Computed properties of Li4Ag4SO3 (Imm2)

Li4Ag4SO3 was derived from NaAgO (R3m; itself made from Na2O by substitution) by replacing Na by Li, then relaxing it anew from a structure of space group I4/mmm, then replacing 25% of the O by S in an ordered pattern.

How was it computed?
We optimised the atoms and lattice with plane-wave PBE, keeping the symmetry. For comparison we relaxed it with the machine-learned potential SevenNet-0.

Computing times, on virtual CPUs of a shared Intel Xeon (Granite Rapids) server
Method | k-points | One run
PBE | 6×6×6 | 2 min on 1 CPU
SevenNet-0 | n/a | under 1 s on 1 CPU
One run is the wall time to compute the 12-atom cell from scratch, at fixed geometry with those k-points, plus any analysis of its bands, orbitals and charges, which differs between methods.

The formation energy's elemental references include the S8 molecule.

Where are the atoms?
The crystal is orthorhombic (Imm2). Its primitive cell in POSCAR format:
Li4Ag4SO3
1.0
-4.9699 4.7957 1.9834
4.9699 -4.7957 1.9834
4.9699 4.7957 -1.9834
S O Li Ag
1 3 4 4
Direct
0.5 0.7892 0.2892
0.5 0.1891 0.6891
0.1659 0.4956 0.6615
0.8341 0.4956 0.3296
0 0.6473 0.6473
0 0.3911 0.3911
0.3595 0.0232 0.3827
0.6405 0.0232 0.6637
0.6725 0.3342 0.0067
0.3211 0.6387 0.9598
0.6789 0.6387 0.3177
0.3275 0.3342 0.6617

What is known of its stability?
At 0 K, PBE finds no imaginary vibration at the zone centre. Its PBE energy of mixing from LiAgO and LiAgS in the I4/mmm structure is +46 meV/atom.

What does the calculation predict?
Property | Method and value
Band gap (eV) | PBE gives 1.13
Formation energy (eV/atom) | PBE gives −0.902, SevenNet-0 gives −0.896
Volume per atom (Å³) | PBE gives 15.76, SevenNet-0 gives 16.16
Bulk modulus (GPa) | PBE gives 53, SevenNet-0 gives 49

In PBE the gap is indirect; the valence edge is mainly Ag d and O p; the conduction edge is mainly Ag d, Ag s and Li s.